Relaxed structures: Ta3Ag

One point defect at a time was put into Ta3Ag: Ag vacancy; Ta-on-Ag antisite. The perfect cell has 32 atoms. Its lattice was held, and the atoms relaxed.

A neutral Ag vacancy in Ta3Ag (Pm-3n), 32-atom cell, relaxed in PBEsol (VASP):
{"group": "Im-3", "cell": {"a": 10.361}, "sites": [["Ag", "6b", 0, 0, 0.5], ["Ag", "8c", 0.25, 0.25, 0.25], ["Ta", "24g", 0, 0.1251, 0.2401], ["Ta", "24g", 0, 0.3748, 0.2544]]}

A neutral Ta-on-Ag antisite in Ta3Ag (Pm-3n), 32-atom cell, relaxed in PBEsol (VASP):
{"group": "Im-3", "cell": {"a": 10.361}, "sites": [["Ag", "6b", 0, 0, 0.5], ["Ag", "8c", 0.25, 0.25, 0.25], ["Ta", "2a", 0, 0, 0], ["Ta", "24g", 0, 0.1248, 0.2484], ["Ta", "24g", 0, 0.3759, 0.2514]]}
